Tetragonal TaVS8 from first principles

This crystal was derived from TaNbTe8 (P422; itself made from TaTe4 by substitution) by replacing Te by S, then replacing Nb by V.

Structure relaxed by PBE in the program VASP. Relaxed separately: the machine-learned potential PET-OMat-S.

Computing times, on virtual CPUs of a shared server
Method | k-points | One run
PBE (VASP) | 6×6×5 | not given
MS2 (GPAW) | 6×6×5 | 3.1 min on 4 CPUs
PET-OMat-S | n/a | under 1 s on 1 CPU
One run is the wall time to compute the 10-atom cell from scratch, at fixed geometry with those k-points, plus any analysis of its bands, orbitals and charges, which differs between methods.

The density of states is a broadened average over interpolated bands, and can be 20% or more from the value at the Fermi level itself. The formation energy's elemental references include the S8 molecule.

data_TaVS8
_symmetry_space_group_name_H-M 'P422'
_symmetry_Int_Tables_number 89
_cell_length_a 5.471
_cell_length_b 5.471
_cell_length_c 6.096
_cell_angle_alpha 90
_cell_angle_beta 90
_cell_angle_gamma 90
loop_
_atom_site_label
_atom_site_fract_x
_atom_site_fract_y
_atom_site_fract_z
V1 0 0 0.5
S1 0.1257 0.3439 0.2575
Ta1 0 0 0

Property | Method and value
Formation energy (eV/atom) | PBE gives −0.458, PET-OMat-S gives −0.482
Volume per atom (Å³) | PBE gives 18.25, PET-OMat-S gives 17.93
Bulk modulus (GPa) | PET-OMat-S gives 66
Density of states at E_F (states/eV per atom) | PBE gives 0.32

It has no band gap in PBE, and the states at the Fermi level are mainly V d and S p.

At 0 K, PET-OMat-S finds no imaginary vibration in a supercell of 80 atoms.